Relaxed structures: Na2H16SO12

Biaxial strain was applied to Na2H16SO12 in the (001) plane. Positive strain is tensile. The atoms and the rest of the lattice relaxed, so that the only stress is the imposed one.

Na2H16SO12 (P-1), relaxed in rVV10 (our DFT code):
{"group": "P-1", "cell": {"a": 7.949, "b": 8.125, "c": 8.281, "alpha": 85.92, "beta": 85.94, "gamma": 88.44}, "sites": [["H", "2i", 0.0069, 0.5154, 0.6637], ["H", "2i", 0.0101, 0.6697, 0.1133], ["H", "2i", 0.0368, 0.0915, 0.331], ["H", "2i", 0.0584, 0.3486, 0.5855], ["H", "2i", 0.0833, 0.339, 0.0457], ["H", "2i", 0.0994, 0.9082, 0.3504], ["H", "2i", 0.1907, 0.6905, 0.8584], ["H", "2i", 0.1976, 0.0831, 0.6836], ["H", "2i", 0.2481, 0.76, 0.5654], ["H", "2i", 0.2962, 0.69, 0.3995], ["H", "2i", 0.3324, 0.0559, 0.1102], ["H", "2i", 0.333, 0.076, 0.8112], ["H", "2i", 0.363, 0.8821, 0.045], ["H", "2i", 0.3743, 0.7463, 0.7857], ["H", "2i", 0.3865, 0.5981, 0.0955], ["H", "2i", 0.4438, 0.3365, 0.9922], ["Na", "1a", 0, 0, 0], ["Na", "1f", 0.5, 0, 0.5], ["Na", "2i", 0.3637, 0.407, 0.6828], ["O", "2i", 0.0119, 0.9802, 0.2996], ["O", "2i", 0.0151, 0.7108, 0.9973], ["O", "2i", 0.0593, 0.4053, 0.6868], ["O", "2i", 0.1132, 0.2935, 0.3703], ["O", "2i", 0.27, 0.7952, 0.4484], ["O", "2i", 0.2722, 0.4097, 0.125], ["O", "2i", 0.2787, 0.6773, 0.768], ["O", "2i", 0.3037, 0.9894, 0.0214], ["O", "2i", 0.316, 0.114, 0.6969], ["O", "2i", 0.368, 0.4529, 0.3947], ["O", "2i", 0.3937, 0.1774, 0.2858], ["O", "2i", 0.4673, 0.6891, 0.0929], ["S", "2i", 0.2881, 0.3327, 0.2962]]}

Na2H16SO12 (P-1), +0.75% biaxial strain in the (001) plane, relaxed in HSE06+D3 (VASP):
{"group": "P-1", "cell": {"a": 7.938, "b": 8.13, "c": 8.164, "alpha": 85.84, "beta": 85.73, "gamma": 88.26}, "sites": [["H", "2i", 0.0036, 0.5156, 0.6643], ["H", "2i", 0.007, 0.6696, 0.1139], ["H", "2i", 0.0349, 0.0926, 0.3325], ["H", "2i", 0.0582, 0.351, 0.5848], ["H", "2i", 0.085, 0.3372, 0.0459], ["H", "2i", 0.097, 0.9108, 0.3515], ["H", "2i", 0.1876, 0.6917, 0.8576], ["H", "2i", 0.1982, 0.0824, 0.6842], ["H", "2i", 0.2472, 0.7587, 0.5644], ["H", "2i", 0.2932, 0.6922, 0.3957], ["H", "2i", 0.3311, 0.0742, 0.8137], ["H", "2i", "1/3", 0.0536, 0.1128], ["H", "2i", 0.3624, 0.88, 0.0486], ["H", "2i", 0.3706, 0.7462, 0.7862], ["H", "2i", 0.3859, 0.5964, 0.0958], ["H", "2i", 0.4454, 0.3379, 0.9921], ["Na", "1a", 0, 0, 0], ["Na", "1f", 0.5, 0, 0.5], ["Na", "2i", 0.3623, 0.4081, 0.6834], ["O", "2i", 0.0097, 0.9824, 0.3029], ["O", "2i", 0.0123, 0.7106, 0.9977], ["O", "2i", 0.0566, 0.4072, 0.6862], ["O", "2i", 0.1178, 0.2949, 0.3684], ["O", "2i", 0.2663, 0.7944, 0.4471], ["O", "2i", 0.2749, 0.4068, 0.1256], ["O", "2i", 0.2757, 0.6796, 0.7676], ["O", "2i", 0.305, 0.9867, 0.025], ["O", "2i", 0.3143, 0.1133, 0.6997], ["O", "2i", 0.3667, 0.4491, 0.3926], ["O", "2i", 0.3921, 0.1802, 0.286], ["O", "2i", 0.4651, 0.6866, 0.0923], ["S", "2i", 0.289, 0.3319, 0.2954]]}

Na2H16SO12 (P-1), +0.75% biaxial strain in the (001) plane, relaxed in rVV10 (our DFT code):
{"group": "P-1", "cell": {"a": 8.009, "b": 8.185, "c": 8.225, "alpha": 85.98, "beta": 85.89, "gamma": 88.43}, "sites": [["H", "2i", 0.0062, 0.5154, 0.6647], ["H", "2i", 0.0096, 0.6703, 0.1127], ["H", "2i", 0.0366, 0.0911, 0.3319], ["H", "2i", 0.0592, 0.3506, 0.5848], ["H", "2i", 0.0833, 0.337, 0.0468], ["H", "2i", 0.0982, 0.909, 0.3507], ["H", "2i", 0.1908, 0.6906, 0.8575], ["H", "2i", 0.1982, 0.084, 0.6821], ["H", "2i", 0.2494, 0.7601, 0.5639], ["H", "2i", 0.2967, 0.6927, 0.3958], ["H", "2i", 0.3313, 0.0762, 0.8116], ["H", "2i", 0.3324, 0.0554, 0.1115], ["H", "2i", 0.3618, 0.8822, 0.0463], ["H", "2i", 0.374, 0.745, 0.7866], ["H", "2i", 0.386, 0.5978, 0.0951], ["H", "2i", 0.4454, 0.3363, 0.9918], ["Na", "1a", 0, 0, 0], ["Na", "1f", 0.5, 0, 0.5], ["Na", "2i", 0.363, 0.4076, 0.6834], ["O", "2i", 0.0109, 0.9807, 0.3007], ["O", "2i", 0.0147, 0.712, 0.9962], ["O", "2i", 0.0594, 0.4066, 0.6871], ["O", "2i", 0.1148, 0.2941, 0.37], ["O", "2i", 0.27, 0.7963, 0.4463], ["O", "2i", 0.2732, 0.4087, 0.1232], ["O", "2i", 0.279, 0.6773, 0.7672], ["O", "2i", 0.3032, 0.9889, 0.0226], ["O", "2i", 0.3151, 0.1152, 0.6968], ["O", "2i", 0.3677, 0.453, 0.3944], ["O", "2i", 0.3938, 0.1787, 0.2858], ["O", "2i", 0.4654, 0.6888, 0.0933], ["S", "2i", 0.2887, 0.3329, 0.2957]]}

Na2H16SO12 (P-1), +0.75% biaxial strain in the (001) plane, relaxed in r2SCAN+D3(BJ) (our DFT code):
{"group": "P-1", "cell": {"a": 7.926, "b": 8.113, "c": 8.154, "alpha": 85.83, "beta": 85.92, "gamma": 88.36}, "sites": [["H", "2i", 0.0059, 0.5163, 0.6638], ["H", "2i", 0.0098, 0.6702, 0.1125], ["H", "2i", 0.0355, 0.0908, 0.3311], ["H", "2i", 0.0592, 0.3519, 0.5842], ["H", "2i", 0.082, 0.3371, 0.0471], ["H", "2i", 0.0978, 0.9096, 0.35], ["H", "2i", 0.1918, 0.6904, 0.8579], ["H", "2i", 0.199, 0.0858, 0.6811], ["H", "2i", 0.2502, 0.7601, 0.5636], ["H", "2i", 0.2969, 0.6938, 0.3956], ["H", "2i", 0.3321, 0.0553, 0.1101], ["H", "2i", 0.3322, 0.078, 0.8097], ["H", "2i", 0.3618, 0.8829, 0.0452], ["H", "2i", 0.3743, 0.7452, 0.7871], ["H", "2i", 0.3865, 0.5976, 0.0953], ["H", "2i", 0.4453, 0.3366, 0.9914], ["Na", "1a", 0, 0, 0], ["Na", "1f", 0.5, 0, 0.5], ["Na", "2i", 0.3639, 0.4089, 0.6822], ["O", "2i", 0.0103, 0.9807, 0.3003], ["O", "2i", 0.0152, 0.7119, 0.9964], ["O", "2i", 0.059, 0.4076, 0.6861], ["O", "2i", 0.1155, 0.2931, 0.3692], ["O", "2i", 0.271, 0.7967, 0.4467], ["O", "2i", 0.2727, 0.408, 0.124], ["O", "2i", 0.2799, 0.6772, 0.7682], ["O", "2i", 0.3034, 0.9892, 0.0214], ["O", "2i", 0.3156, 0.117, 0.6954], ["O", "2i", 0.3673, 0.4504, 0.3934], ["O", "2i", 0.3928, 0.1783, 0.2852], ["O", "2i", 0.4659, 0.688, 0.0935], ["S", "2i", 0.2883, 0.3317, 0.2952]]}

Na2H16SO12 (P-1), +1.5% biaxial strain in the (001) plane, relaxed in HSE06+D3 (VASP):
{"group": "P-1", "cell": {"a": 7.998, "b": 8.112, "c": 8.191, "alpha": 85.89, "beta": 88.26, "gamma": 85.61}, "sites": [["H", "2i", 0.0027, 0.665, 0.515], ["H", "2i", 0.0068, 0.1133, 0.6702], ["H", "2i", 0.0346, 0.3331, 0.0929], ["H", "2i", 0.0594, 0.5839, 0.3527], ["H", "2i", 0.0844, 0.0471, 0.3352], ["H", "2i", 0.0962, 0.3515, 0.9128], ["H", "2i", 0.1878, 0.8565, 0.6923], ["H", "2i", 0.199, 0.6834, 0.0836], ["H", "2i", 0.2478, 0.5626, 0.7587], ["H", "2i", 0.2939, 0.391, 0.6966], ["H", "2i", 0.3298, 0.8145, 0.0745], ["H", "2i", 0.3336, 0.1138, 0.0527], ["H", "2i", 0.3616, 0.0497, 0.88], ["H", "2i", 0.3703, 0.7863, 0.7455], ["H", "2i", 0.3853, 0.0954, 0.596], ["H", "2i", 0.4472, 0.9916, 0.3377], ["Na", "1a", 0, 0, 0], ["Na", "1e", 0.5, 0.5, 0], ["Na", "2i", 0.3617, 0.6841, 0.4092], ["O", "2i", 0.009, 0.3035, 0.9837], ["O", "2i", 0.0124, 0.9967, 0.7118], ["O", "2i", 0.0564, 0.6865, 0.4079], ["O", "2i", 0.1194, 0.3684, 0.2955], ["O", "2i", 0.2663, 0.4451, 0.7965], ["O", "2i", 0.2759, 0.124, 0.4058], ["O", "2i", 0.276, 0.7665, 0.68], ["O", "2i", 0.305, 0.0258, 0.986], ["O", "2i", 0.3138, 0.7, 0.1147], ["O", "2i", 0.3667, 0.3925, 0.4485], ["O", "2i", 0.3921, 0.2857, 0.1811], ["O", "2i", 0.463, 0.0928, 0.6861], ["S", "2i", 0.2897, 0.295, 0.3319]]}

Na2H16SO12 (P-1), +1.5% biaxial strain in the (001) plane, relaxed in rVV10 (our DFT code):
{"group": "P-1", "cell": {"a": 8.069, "b": 8.172, "c": 8.246, "alpha": 86.02, "beta": 88.43, "gamma": 85.82}, "sites": [["H", "2i", 0.0055, 0.6655, 0.5161], ["H", "2i", 0.0099, 0.1126, 0.6712], ["H", "2i", 0.0365, 0.3327, 0.0914], ["H", "2i", 0.0604, 0.5841, 0.3536], ["H", "2i", 0.0825, 0.0479, 0.3349], ["H", "2i", 0.0973, 0.3508, 0.9105], ["H", "2i", 0.1907, 0.8564, 0.6905], ["H", "2i", 0.1988, 0.6809, 0.0849], ["H", "2i", 0.2504, 0.5625, 0.7604], ["H", "2i", 0.2973, 0.3919, 0.6961], ["H", "2i", 0.3298, 0.8122, 0.0761], ["H", "2i", 0.3327, 0.1123, 0.0549], ["H", "2i", 0.3609, 0.0472, 0.8825], ["H", "2i", 0.3737, 0.787, 0.7435], ["H", "2i", 0.3852, 0.0951, 0.5982], ["H", "2i", 0.4473, 0.991, 0.3354], ["Na", "1a", 0, 0, 0], ["Na", "1e", 0.5, 0.5, 0], ["Na", "2i", 0.3625, 0.684, 0.4081], ["O", "2i", 0.0103, 0.3017, 0.9819], ["O", "2i", 0.0149, 0.9954, 0.7133], ["O", "2i", 0.0593, 0.6877, 0.4085], ["O", "2i", 0.1167, 0.3694, 0.2944], ["O", "2i", 0.27, 0.4444, 0.798], ["O", "2i", 0.2746, 0.1209, 0.4076], ["O", "2i", 0.2793, 0.7664, 0.6771], ["O", "2i", 0.3031, 0.0233, 0.9885], ["O", "2i", 0.3143, 0.697, 0.1162], ["O", "2i", 0.3677, 0.394, 0.4522], ["O", "2i", 0.3942, 0.2853, 0.1798], ["O", "2i", 0.4633, 0.0941, 0.6889], ["S", "2i", 0.2896, 0.295, 0.3327]]}

Na2H16SO12 (P-1), +1.5% biaxial strain in the (001) plane, relaxed in r2SCAN+D3(BJ) (our DFT code):
{"group": "P-1", "cell": {"a": 7.985, "b": 8.097, "c": 8.173, "alpha": 85.88, "beta": 88.36, "gamma": 85.82}, "sites": [["H", "2i", 0.0052, 0.6646, 0.5161], ["H", "2i", 0.0097, 0.1121, 0.6708], ["H", "2i", 0.0357, 0.332, 0.0908], ["H", "2i", 0.0605, 0.5834, 0.354], ["H", "2i", 0.0815, 0.0483, 0.335], ["H", "2i", 0.0971, 0.3501, 0.911], ["H", "2i", 0.192, 0.857, 0.6908], ["H", "2i", 0.1996, 0.6799, 0.0869], ["H", "2i", 0.2514, 0.5621, 0.7602], ["H", "2i", 0.298, 0.3916, 0.6973], ["H", "2i", 0.3306, 0.8103, 0.0783], ["H", "2i", 0.3322, 0.1112, 0.0544], ["H", "2i", 0.3608, 0.0462, 0.8828], ["H", "2i", 0.3741, 0.7875, 0.7442], ["H", "2i", 0.3856, 0.095, 0.5976], ["H", "2i", 0.4472, 0.991, 0.3359], ["Na", "1a", 0, 0, 0], ["Na", "1e", 0.5, 0.5, 0], ["Na", "2i", 0.3633, 0.683, 0.4096], ["O", "2i", 0.0098, 0.3013, 0.9817], ["O", "2i", 0.0152, 0.9954, 0.7131], ["O", "2i", 0.059, 0.6864, 0.4088], ["O", "2i", 0.1174, 0.3688, 0.2937], ["O", "2i", 0.2714, 0.4446, 0.7983], ["O", "2i", 0.2739, 0.122, 0.407], ["O", "2i", 0.2803, 0.7673, 0.6773], ["O", "2i", 0.3031, 0.0223, 0.9885], ["O", "2i", 0.3148, 0.6955, 0.1184], ["O", "2i", 0.3672, 0.393, 0.4502], ["O", "2i", 0.3931, 0.2851, 0.1798], ["O", "2i", 0.4636, 0.0941, 0.6879], ["S", "2i", 0.2891, 0.2946, 0.3319]]}

Na2H16SO12 (P-1), +2.25% biaxial strain in the (001) plane, relaxed in HSE06+D3 (VASP):
{"group": "P-1", "cell": {"a": 8.057, "b": 8.06, "c": 8.251, "alpha": 85.96, "beta": 88.26, "gamma": 85.49}, "sites": [["H", "2i", 0.0018, 0.6659, 0.5149], ["H", "2i", 0.0065, 0.1129, 0.6711], ["H", "2i", 0.0338, 0.3335, 0.0932], ["H", "2i", 0.0606, 0.5832, 0.3547], ["H", "2i", 0.084, 0.0484, 0.3329], ["H", "2i", 0.095, 0.3512, 0.9144], ["H", "2i", 0.1876, 0.8551, 0.6928], ["H", "2i", 0.1999, 0.6823, 0.0849], ["H", "2i", 0.2485, 0.5606, 0.7599], ["H", "2i", 0.2952, 0.386, 0.7023], ["H", "2i", 0.3285, 0.8153, 0.0748], ["H", "2i", 0.3338, 0.1146, 0.0521], ["H", "2i", 0.3607, 0.0504, 0.8802], ["H", "2i", 0.3697, 0.7862, 0.7447], ["H", "2i", 0.3846, 0.0954, 0.5957], ["H", "2i", 0.449, 0.9908, 0.3372], ["Na", "1a", 0, 0, 0], ["Na", "1e", 0.5, 0.5, 0], ["Na", "2i", 0.361, 0.6847, 0.4102], ["O", "2i", 0.008, 0.304, 0.9848], ["O", "2i", 0.0121, 0.9958, 0.7132], ["O", "2i", 0.0561, 0.687, 0.409], ["O", "2i", 0.1211, 0.3683, 0.2957], ["O", "2i", 0.2666, 0.443, 0.7998], ["O", "2i", 0.276, 0.7651, 0.6803], ["O", "2i", 0.2772, 0.1222, 0.4047], ["O", "2i", 0.305, 0.0265, 0.9855], ["O", "2i", 0.3133, 0.7004, 0.116], ["O", "2i", 0.3671, 0.3924, 0.4473], ["O", "2i", 0.3921, 0.2852, 0.1817], ["O", "2i", 0.4609, 0.0937, 0.6858], ["S", "2i", 0.2905, 0.2945, 0.3316]]}

Na2H16SO12 (P-1), +2.25% biaxial strain in the (001) plane, relaxed in rVV10 (our DFT code):
{"group": "P-1", "cell": {"a": 8.116, "b": 8.128, "c": 8.307, "alpha": 88.43, "beta": 86.07, "gamma": 85.69}, "sites": [["H", "2i", 0.0098, 0.5508, 0.665], ["H", "2i", 0.0479, 0.3598, 0.8822], ["H", "2i", 0.0491, 0.0824, 0.3329], ["H", "2i", 0.0952, 0.3842, 0.5978], ["H", "2i", 0.1119, 0.0091, 0.6717], ["H", "2i", 0.1131, 0.3326, 0.054], ["H", "2i", 0.1443, 0.809, 0.3089], ["H", "2i", 0.1873, 0.6718, 0.9235], ["H", "2i", 0.2126, 0.6267, 0.2573], ["H", "2i", 0.3204, 0.8008, 0.9138], ["H", "2i", 0.3335, 0.9953, 0.4841], ["H", "2i", 0.3336, 0.0367, 0.0912], ["H", "2i", 0.3508, 0.097, 0.9117], ["H", "2i", 0.3878, 0.2988, 0.6999], ["H", "2i", 0.4167, 0.9382, 0.6447], ["H", "2i", 0.4391, 0.7484, 0.2395], ["Na", "1a", 0, 0, 0], ["Na", "1e", 0.5, 0.5, 0], ["Na", "2i", 0.3152, 0.6383, 0.591], ["O", "2i", 0.0056, 0.9856, 0.2854], ["O", "2i", 0.024, 0.3028, 0.9875], ["O", "2i", 0.0951, 0.461, 0.6884], ["O", "2i", 0.119, 0.2757, 0.4065], ["O", "2i", 0.2344, 0.7204, 0.3228], ["O", "2i", 0.2849, 0.3944, 0.1809], ["O", "2i", 0.3026, 0.0101, 0.9826], ["O", "2i", 0.3031, 0.6866, 0.8824], ["O", "2i", 0.312, 0.9408, 0.5904], ["O", "2i", 0.3693, 0.1185, 0.2948], ["O", "2i", 0.3937, 0.3677, 0.4517], ["O", "2i", 0.4426, 0.2708, 0.7997], ["S", "2i", 0.2944, 0.2904, 0.3328]]}

Na2H16SO12 (P-1), +2.25% biaxial strain in the (001) plane, relaxed in r2SCAN+D3(BJ) (our DFT code):
{"group": "P-1", "cell": {"a": 8.043, "b": 8.044, "c": 8.233, "alpha": 88.36, "beta": 85.93, "gamma": 85.71}, "sites": [["H", "2i", 0.0097, 0.5507, 0.6645], ["H", "2i", 0.0472, 0.3596, 0.883], ["H", "2i", 0.0495, 0.0812, 0.3329], ["H", "2i", 0.095, 0.3848, 0.5973], ["H", "2i", 0.1116, 0.0092, 0.6715], ["H", "2i", 0.1121, 0.3322, 0.0538], ["H", "2i", 0.144, 0.808, 0.3088], ["H", "2i", 0.1891, 0.671, 0.9213], ["H", "2i", 0.2123, 0.6264, 0.2568], ["H", "2i", 0.3214, 0.7997, 0.9118], ["H", "2i", 0.3329, 0.0355, 0.0907], ["H", "2i", 0.3345, 0.9955, 0.4838], ["H", "2i", 0.3502, 0.0963, 0.9123], ["H", "2i", 0.3871, 0.2995, 0.7016], ["H", "2i", 0.4174, 0.9381, 0.6438], ["H", "2i", 0.4397, 0.7474, 0.2394], ["Na", "1a", 0, 0, 0], ["Na", "1e", 0.5, 0.5, 0], ["Na", "2i", 0.3162, 0.6374, 0.5895], ["O", "2i", 0.0055, 0.9851, 0.2855], ["O", "2i", 0.0231, 0.3028, 0.9879], ["O", "2i", 0.0949, 0.4613, 0.6875], ["O", "2i", 0.1199, 0.2752, 0.4058], ["O", "2i", 0.2336, 0.7196, 0.3225], ["O", "2i", 0.2846, 0.3933, 0.1807], ["O", "2i", 0.3023, 0.0092, 0.9825], ["O", "2i", 0.3044, 0.6859, 0.8802], ["O", "2i", 0.3132, 0.9409, 0.5898], ["O", "2i", 0.3686, 0.1193, 0.294], ["O", "2i", 0.3927, 0.3674, 0.4495], ["O", "2i", 0.4426, 0.272, 0.8005], ["S", "2i", 0.2939, 0.29, 0.3318]]}

Na2H16SO12 (P-1), +2.25% biaxial strain in the (001) plane, other dimensions held, relaxed in HSE06+D3 (VASP):
{"group": "P-1", "cell": {"a": 8.057, "b": 8.212, "c": 8.251, "alpha": 85.75, "beta": 88.26, "gamma": 85.73}, "sites": [["H", "2i", 0.0028, 0.6653, 0.5136], ["H", "2i", 0.0047, 0.1117, 0.6705], ["H", "2i", 0.0356, 0.3316, 0.0934], ["H", "2i", 0.0598, 0.5848, 0.3535], ["H", "2i", 0.0856, 0.0477, 0.3344], ["H", "2i", 0.0946, 0.3507, 0.9136], ["H", "2i", 0.1887, 0.8558, 0.6916], ["H", "2i", 0.2001, 0.6838, 0.0819], ["H", "2i", 0.2464, 0.5631, 0.7586], ["H", "2i", 0.2912, 0.395, 0.6943], ["H", "2i", 0.3302, 0.8133, 0.074], ["H", "2i", 0.3332, 0.1128, 0.0521], ["H", "2i", 0.3623, 0.0498, 0.881], ["H", "2i", 0.3698, 0.7865, 0.7436], ["H", "2i", 0.3886, 0.0966, 0.5961], ["H", "2i", 0.4462, 0.9922, 0.3385], ["Na", "1a", 0, 0, 0], ["Na", "1e", 0.5, 0.5, 0], ["Na", "2i", 0.3621, 0.6825, 0.409], ["O", "2i", 0.0093, 0.3026, 0.9852], ["O", "2i", 0.01, 0.9966, 0.7122], ["O", "2i", 0.0578, 0.6861, 0.4079], ["O", "2i", 0.121, 0.3676, 0.2968], ["O", "2i", 0.2643, 0.4467, 0.7945], ["O", "2i", 0.2757, 0.7669, 0.6793], ["O", "2i", 0.2773, 0.1263, 0.4061], ["O", "2i", 0.3052, 0.0261, 0.9857], ["O", "2i", 0.314, 0.7, 0.1129], ["O", "2i", 0.3672, 0.3921, 0.4478], ["O", "2i", 0.3916, 0.287, 0.1822], ["O", "2i", 0.4661, 0.0922, 0.6855], ["S", "2i", 0.2903, 0.2954, 0.3324]]}

Na2H16SO12 (P-1), +2.25% biaxial strain in the (001) plane, other dimensions held, relaxed in rVV10 (our DFT code):
{"group": "P-1", "cell": {"a": 8.128, "b": 8.283, "c": 8.307, "alpha": 85.84, "beta": 88.43, "gamma": 85.89}, "sites": [["H", "2i", 0.0054, 0.6658, 0.514], ["H", "2i", 0.0069, 0.11, 0.6707], ["H", "2i", 0.0376, 0.3308, 0.0919], ["H", "2i", 0.0609, 0.5848, 0.3533], ["H", "2i", 0.0842, 0.0485, 0.3345], ["H", "2i", 0.0957, 0.3499, 0.9116], ["H", "2i", 0.1922, 0.8556, 0.69], ["H", "2i", 0.1998, 0.6814, 0.0834], ["H", "2i", 0.2491, 0.5629, 0.7606], ["H", "2i", 0.295, 0.3958, 0.695], ["H", "2i", 0.3301, 0.8108, 0.0761], ["H", "2i", 0.3321, 0.1115, 0.0543], ["H", "2i", 0.3616, 0.0473, 0.8833], ["H", "2i", 0.3736, 0.7868, 0.7417], ["H", "2i", 0.3881, 0.0968, 0.5978], ["H", "2i", 0.4466, 0.9914, 0.3367], ["Na", "1a", 0, 0, 0], ["Na", "1e", 0.5, 0.5, 0], ["Na", "2i", 0.3628, 0.6822, 0.4082], ["O", "2i", 0.0106, 0.3005, 0.9834], ["O", "2i", 0.0121, 0.9947, 0.7133], ["O", "2i", 0.0606, 0.6867, 0.4078], ["O", "2i", 0.1182, 0.3692, 0.2959], ["O", "2i", 0.2682, 0.4462, 0.7968], ["O", "2i", 0.2755, 0.1238, 0.408], ["O", "2i", 0.2792, 0.7665, 0.6766], ["O", "2i", 0.3034, 0.024, 0.9881], ["O", "2i", 0.3144, 0.6968, 0.1148], ["O", "2i", 0.368, 0.3935, 0.452], ["O", "2i", 0.3938, 0.2867, 0.1813], ["O", "2i", 0.466, 0.0936, 0.6878], ["S", "2i", 0.29, 0.2957, 0.3335]]}
